Relaxed structures: Ga7Te10

In Ga7Te10, one Ga atom in 14 (site 1 of 3) was replaced by C, Al or Ni. All runs used one cell of 34 atoms, in which the atoms and the lattice relaxed.

Ga7Te10 (R32), relaxed in r2SCAN+rVV10:
{"group": "R32", "cell": {"a": 14.387, "c": 17.886}, "sites": [["Ga", "6c", 0, 0, 0.069], ["Ga", "18f", 0.0042, 0.4166, 0.7488], ["Ga", "18f", 0.0788, 0.1929, 0.2691], ["Te", "6c", 0, 0, 0.332], ["Te", "9d", 0, 0.5874, 0], ["Te", "9e", 0, 0.1718, 0.5], ["Te", "18f", 0.0318, 0.4665, 0.3953], ["Te", "18f", 0.0532, 0.862, 0.1278]]}

Ga7Te10 (R32), relaxed in r2SCANh:
{"group": "R32", "cell": {"a": 14.569, "c": 18.002}, "sites": [["Ga", "6c", 0, 0, 0.0692], ["Ga", "18f", 0.0066, 0.4155, 0.7492], ["Ga", "18f", 0.0761, 0.1922, 0.2702], ["Te", "6c", 0, 0, 0.3308], ["Te", "9d", 0, 0.5821, 0], ["Te", "9e", 0, 0.177, 0.5], ["Te", "18f", 0.0317, 0.4666, 0.3932], ["Te", "18f", 0.0577, 0.868, 0.1288]]}

C substituting for Ga (site 1 of 3) in Ga7Te10 (R32), 1 in 14, spin-polarized, relaxed in r2SCAN:
{"group": "R3", "cell": {"a": 14.544, "c": 17.632}, "sites": [["C", "3a", 0, 0, 0.0739], ["Ga", "3a", 0, 0, 0.9518], ["Ga", "9b", 0.0161, 0.4213, 0.7463], ["Ga", "9b", 0.0735, 0.1882, 0.2691], ["Ga", "9b", 0.0815, 0.3382, 0.5826], ["Ga", "9b", 0.192, 0.0786, 0.7315], ["Te", "3a", 0, 0, 0.3357], ["Te", "3a", 0, 0, 0.6674], ["Te", "9b", 0.0041, 0.5857, 0.0006], ["Te", "9b", 0.0352, 0.4701, 0.3937], ["Te", "9b", 0.0498, 0.8828, 0.1213], ["Te", "9b", 0.1339, 0.3641, 0.9362], ["Te", "9b", 0.1599, 0.4813, 0.165], ["Te", "9b", 0.1873, 0.1317, 0.8775]]}

C substituting for Ga (site 1 of 3) in Ga7Te10 (R32), 1 in 14, spin-polarized, relaxed in PBEsol:
{"group": "R3", "cell": {"a": 14.238, "c": 17.364}, "sites": [["C", "3a", 0, 0, 0.0736], ["Ga", "3a", 0, 0, 0.952], ["Ga", "9b", 0.0152, 0.4238, 0.7458], ["Ga", "9b", 0.0763, 0.1882, 0.2686], ["Ga", "9b", 0.0827, 0.3359, 0.5826], ["Ga", "9b", 0.1925, 0.0817, 0.732], ["Te", "3a", 0, 0, 0.3403], ["Te", "3a", 0, 0, 0.6631], ["Te", "9b", 0.0047, 0.5938, 0.0009], ["Te", "9b", 0.0351, 0.4716, 0.3967], ["Te", "9b", 0.0421, 0.8766, 0.1202], ["Te", "9b", 0.1354, 0.3639, 0.9329], ["Te", "9b", 0.1676, 0.4863, 0.1654], ["Te", "9b", 0.1878, 0.1391, 0.8785]]}

C substituting for Ga (site 1 of 3) in Ga7Te10 (R32), 1 in 14, spin-polarized, relaxed in HSE06:
{"group": "R3", "cell": {"a": 14.553, "c": 17.583}, "sites": [["C", "3a", 0, 0, 0.0746], ["Ga", "3a", 0, 0, 0.9521], ["Ga", "9b", 0.0172, 0.4218, 0.7466], ["Ga", "9b", 0.0726, 0.188, 0.2696], ["Ga", "9b", 0.0818, 0.339, 0.5823], ["Ga", "9b", 0.1919, 0.0779, 0.7309], ["Te", "3a", 0, 0, 0.3364], ["Te", "3a", 0, 0, 0.6667], ["Te", "9b", 0.0041, 0.585, 0.0004], ["Te", "9b", 0.0349, 0.4702, 0.3937], ["Te", "9b", 0.0498, 0.884, 0.1214], ["Te", "9b", 0.134, 0.3636, 0.9362], ["Te", "9b", 0.1592, 0.4805, 0.1651], ["Te", "9b", 0.1865, 0.1308, 0.8772]]}

Al substituting for Ga (site 1 of 3) in Ga7Te10 (R32), 1 in 14, relaxed in r2SCAN:
{"group": "R3", "cell": {"a": 14.6, "c": 18.068}, "sites": [["Al", "3a", 0, 0, 0.0737], ["Ga", "3a", 0, 0, 0.9333], ["Ga", "9b", 0.0063, 0.4146, 0.7486], ["Ga", "9b", 0.0763, 0.1925, 0.2706], ["Ga", "9b", 0.0829, 0.3404, 0.5836], ["Ga", "9b", 0.1917, 0.0759, 0.7297], ["Te", "3a", 0, 0, 0.3311], ["Te", "3a", 0, 0, 0.6682], ["Te", "9b", 0.0318, 0.4671, 0.3926], ["Te", "9b", 0.0579, 0.8671, 0.129], ["Te", "9b", 0.0844, 0.7509, 0.3335], ["Te", "9b", 0.1334, 0.365, 0.9398], ["Te", "9b", 0.1565, 0.4895, 0.1665], ["Te", "9b", 0.1889, 0.1315, 0.8707]]}

Al substituting for Ga (site 1 of 3) in Ga7Te10 (R32), 1 in 14, relaxed in PBEsol:
{"group": "R3", "cell": {"a": 14.288, "c": 17.806}, "sites": [["Al", "3a", 0, 0, 0.074], ["Ga", "3a", 0, 0, 0.9332], ["Ga", "9b", 0.0044, 0.4167, 0.7485], ["Ga", "9b", 0.0791, 0.1931, 0.2703], ["Ga", "9b", 0.0851, 0.3386, 0.5836], ["Ga", "9b", 0.1922, 0.0786, 0.7299], ["Te", "3a", 0, 0, 0.3354], ["Te", "3a", 0, 0, 0.6637], ["Te", "9b", 0.0312, 0.4683, 0.3955], ["Te", "9b", 0.0507, 0.8582, 0.1289], ["Te", "9b", 0.0766, 0.7432, 0.3337], ["Te", "9b", 0.1345, 0.3644, 0.9368], ["Te", "9b", 0.1635, 0.4964, 0.1665], ["Te", "9b", 0.19, 0.1398, 0.8709]]}

Al substituting for Ga (site 1 of 3) in Ga7Te10 (R32), 1 in 14, relaxed in r2SCANh:
{"group": "R3", "cell": {"a": 14.574, "c": 18.037}, "sites": [["Al", "3a", 0, 0, 0.0737], ["Ga", "3a", 0, 0, 0.9331], ["Ga", "9b", 0.0062, 0.4145, 0.7486], ["Ga", "9b", 0.0762, 0.1926, 0.2707], ["Ga", "9b", 0.0829, 0.3404, 0.5836], ["Ga", "9b", 0.1918, 0.0758, 0.7297], ["Te", "3a", 0, 0, 0.3306], ["Te", "3a", 0, 0, 0.6687], ["Te", "9b", 0.0317, 0.4668, 0.3925], ["Te", "9b", 0.0584, 0.8676, 0.1292], ["Te", "9b", 0.0848, 0.7513, 0.3335], ["Te", "9b", 0.1331, 0.3649, 0.94], ["Te", "9b", 0.1563, 0.4893, 0.1665], ["Te", "9b", 0.1888, 0.1311, 0.8705]]}

Al substituting for Ga (site 1 of 3) in Ga7Te10 (R32), 1 in 14, relaxed in HSE06:
{"group": "R3", "cell": {"a": 14.629, "c": 18.067}, "sites": [["Al", "3a", 0, 0, 0.0741], ["Ga", "3a", 0, 0, 0.9329], ["Ga", "9b", 0.0074, 0.4148, 0.7488], ["Ga", "9b", 0.0753, 0.1924, 0.2714], ["Ga", "9b", 0.0829, 0.3413, 0.5833], ["Ga", "9b", 0.1916, 0.0748, 0.7289], ["Te", "3a", 0, 0, 0.3315], ["Te", "3a", 0, 0, 0.6679], ["Te", "9b", 0.0313, 0.4672, 0.3921], ["Te", "9b", 0.0587, 0.8688, 0.1299], ["Te", "9b", 0.0855, 0.752, 0.3335], ["Te", "9b", 0.1335, 0.3646, 0.9403], ["Te", "9b", 0.1553, 0.4881, 0.1665], ["Te", "9b", 0.1883, 0.1299, 0.8698]]}

Ni substituting for Ga (site 1 of 3) in Ga7Te10 (R32), 1 in 14, relaxed in r2SCAN:
{"group": "R3", "cell": {"a": 14.586, "c": 17.593}, "sites": [["Ga", "3a", 0, 0, 0.9498], ["Ga", "9b", 0.0037, 0.4162, 0.7488], ["Ga", "9b", 0.0802, 0.1918, 0.2624], ["Ga", "9b", 0.0823, 0.3377, 0.5858], ["Ga", "9b", 0.1915, 0.0774, 0.7333], ["Ni", "3a", 0, 0, 0.0842], ["Te", "3a", 0, 0, 0.3276], ["Te", "3a", 0, 0, 0.6698], ["Te", "9b", 0.0029, 0.1738, 0.4997], ["Te", "9b", 0.0334, 0.4654, 0.3978], ["Te", "9b", 0.0543, 0.8676, 0.1165], ["Te", "9b", 0.0847, 0.7491, 0.3306], ["Te", "9b", 0.1319, 0.3686, 0.9358], ["Te", "9b", 0.1887, 0.1332, 0.8787]]}

Ni substituting for Ga (site 1 of 3) in Ga7Te10 (R32), 1 in 14, relaxed in PBEsol:
{"group": "R3", "cell": {"a": 14.246, "c": 17.373}, "sites": [["Ga", "3a", 0, 0, 0.9523], ["Ga", "9b", 0.0016, 0.4187, 0.749], ["Ga", "9b", 0.0841, 0.1928, 0.2614], ["Ga", "9b", 0.085, 0.3355, 0.5855], ["Ga", "9b", 0.192, 0.0799, 0.7341], ["Ni", "3a", 0, 0, 0.0861], ["Te", "3a", 0, 0, 0.3311], ["Te", "3a", 0, 0, 0.6654], ["Te", "9b", 0.0032, 0.1655, 0.4995], ["Te", "9b", 0.0321, 0.4663, 0.4006], ["Te", "9b", 0.0463, 0.8602, 0.1159], ["Te", "9b", 0.0775, 0.7412, 0.3308], ["Te", "9b", 0.1326, 0.3682, 0.933], ["Te", "9b", 0.1889, 0.1408, 0.8785]]}

Ni substituting for Ga (site 1 of 3) in Ga7Te10 (R32), 1 in 14, relaxed in r2SCAN+rVV10:
{"group": "R3", "cell": {"a": 14.387, "c": 17.463}, "sites": [["Ga", "3a", 0, 0, 0.9507], ["Ga", "9b", 0.0011, 0.4168, 0.7487], ["Ga", "9b", 0.0831, 0.1927, 0.2612], ["Ga", "9b", 0.0831, 0.3354, 0.5861], ["Ga", "9b", 0.1923, 0.08, 0.7344], ["Ni", "3a", 0, 0, 0.0851], ["Te", "3a", 0, 0, 0.3278], ["Te", "3a", 0, 0, 0.6694], ["Te", "9b", 0.0037, 0.1693, 0.4996], ["Te", "9b", 0.0335, 0.4652, 0.3995], ["Te", "9b", 0.0507, 0.8628, 0.1152], ["Te", "9b", 0.0803, 0.7441, 0.3302], ["Te", "9b", 0.1318, 0.3689, 0.9343], ["Te", "9b", 0.1896, 0.1378, 0.8799]]}

Ni substituting for Ga (site 1 of 3) in Ga7Te10 (R32), 1 in 14, relaxed in HSE06:
{"group": "R3", "cell": {"a": 14.637, "c": 17.471}, "sites": [["Ga", "3a", 0, 0, 0.9529], ["Ga", "9b", 0.0041, 0.4165, 0.7489], ["Ga", "9b", 0.0793, 0.1921, 0.2611], ["Ga", "9b", 0.0831, 0.3393, 0.5855], ["Ga", "9b", 0.1902, 0.0745, 0.7332], ["Ni", "3a", 0, 0, 0.0877], ["Te", "3a", 0, 0, 0.326], ["Te", "3a", 0, 0, 0.6687], ["Te", "9b", 0.0056, 0.1757, 0.499], ["Te", "9b", 0.0321, 0.4651, 0.3983], ["Te", "9b", 0.0552, 0.8654, 0.1157], ["Te", "9b", 0.088, 0.7527, 0.3322], ["Te", "9b", 0.1318, 0.3685, 0.9349], ["Te", "9b", 0.1864, 0.1306, 0.8794]]}
